Relaxed structures: CuFe

Biaxial strain was applied to CuFe in the (10-10) plane. Positive strain is tensile. The atoms and the rest of the lattice relaxed, so that the only stress is the imposed one.

CuFe (P-6m2), spin-polarized, relaxed in PBE (GPAW):
{"group": "P-6m2", "cell": {"a": 2.53, "c": 4.318}, "sites": [["Cu", "1d", "1/3", "2/3", 0.5], ["Fe", "1a", 0, 0, 0]]}

CuFe (P-6m2), spin-polarized, relaxed in r2SCAN (VASP):
{"group": "P-6m2", "cell": {"a": 2.518, "c": 4.288}, "sites": [["Cu", "1d", "1/3", "2/3", 0.5], ["Fe", "1a", 0, 0, 0]]}

CuFe (P-6m2), -1% biaxial strain in the (10-10) plane, spin-polarized, relaxed in PBEsol (VASP):
{"group": "Amm2", "cell": {"a": 4.188, "b": 2.448, "c": 4.34}, "sites": [["Cu", "2b", 0.5, 0, 0.3301], ["Fe", "2a", 0, 0, 0.0033]]}

CuFe (P-6m2), -1% biaxial strain in the (10-10) plane, spin-polarized, relaxed in PBE (GPAW):
{"group": "Amm2", "cell": {"a": 4.275, "b": 2.505, "c": 4.441}, "sites": [["Cu", "2b", 0.5, 0, 0.33], ["Fe", "2a", 0, 0, 0.0033]]}

CuFe (P-6m2), -1% biaxial strain in the (10-10) plane, spin-polarized, relaxed in r2SCAN (VASP):
{"group": "Amm2", "cell": {"a": 4.246, "b": 2.493, "c": 4.399}, "sites": [["Cu", "2b", 0.5, 0, 0.3307], ["Fe", "2a", 0, 0, 0.0026]]}

CuFe (P-6m2), -2% biaxial strain in the (10-10) plane, spin-polarized, relaxed in PBEsol (VASP):
{"group": "Amm2", "cell": {"a": 4.146, "b": 2.424, "c": 4.384}, "sites": [["Cu", "2b", 0.5, 0, 0.3274], ["Fe", "2a", 0, 0, 0.0059]]}

CuFe (P-6m2), -2% biaxial strain in the (10-10) plane, spin-polarized, relaxed in PBE (GPAW):
{"group": "Amm2", "cell": {"a": 4.232, "b": 2.479, "c": 4.489}, "sites": [["Cu", "2b", 0.5, 0, 0.3274], ["Fe", "2a", 0, 0, 0.0059]]}

CuFe (P-6m2), -2% biaxial strain in the (10-10) plane, spin-polarized, relaxed in r2SCAN (VASP):
{"group": "Amm2", "cell": {"a": 4.203, "b": 2.467, "c": 4.446}, "sites": [["Cu", "2b", 0.5, 0, 0.3279], ["Fe", "2a", 0, 0, 0.0054]]}

CuFe (P-6m2), -3% biaxial strain in the (10-10) plane, spin-polarized, relaxed in PBEsol (VASP):
{"group": "Amm2", "cell": {"a": 4.103, "b": 2.399, "c": 4.425}, "sites": [["Cu", "2b", 0.5, 0, 0.3253], ["Fe", "2a", 0, 0, 0.0081]]}

CuFe (P-6m2), -3% biaxial strain in the (10-10) plane, spin-polarized, relaxed in PBE (GPAW):
{"group": "Amm2", "cell": {"a": 4.189, "b": 2.454, "c": 4.531}, "sites": [["Cu", "2b", 0.5, 0, 0.3253], ["Fe", "2a", 0, 0, 0.0081]]}

CuFe (P-6m2), -3% biaxial strain in the (10-10) plane, spin-polarized, relaxed in r2SCAN (VASP):
{"group": "Amm2", "cell": {"a": 4.16, "b": 2.442, "c": 4.503}, "sites": [["Cu", "2b", 0.5, 0, 0.3252], ["Fe", "2a", 0, 0, 0.0081]]}

CuFe (P-6m2), -3% biaxial strain in the (10-10) plane, other dimensions held, spin-polarized, relaxed in PBEsol (VASP):
{"group": "Amm2", "cell": {"a": 4.103, "b": 2.399, "c": 4.284}, "sites": [["Cu", "2b", 0.5, 0, 0.3289], ["Fe", "2a", 0, 0, 0.0044]]}

CuFe (P-6m2), -3% biaxial strain in the (10-10) plane, other dimensions held, spin-polarized, relaxed in PBE (GPAW):
{"group": "Amm2", "cell": {"a": 4.189, "b": 2.454, "c": 4.382}, "sites": [["Cu", "2b", 0.5, 0, 0.329], ["Fe", "2a", 0, 0, 0.0044]]}

CuFe (P-6m2), -3% biaxial strain in the (10-10) plane, other dimensions held, spin-polarized, relaxed in r2SCAN (VASP):
{"group": "Amm2", "cell": {"a": 4.16, "b": 2.442, "c": 4.361}, "sites": [["Cu", "2b", 0.5, 0, 0.3286], ["Fe", "2a", 0, 0, 0.0048]]}
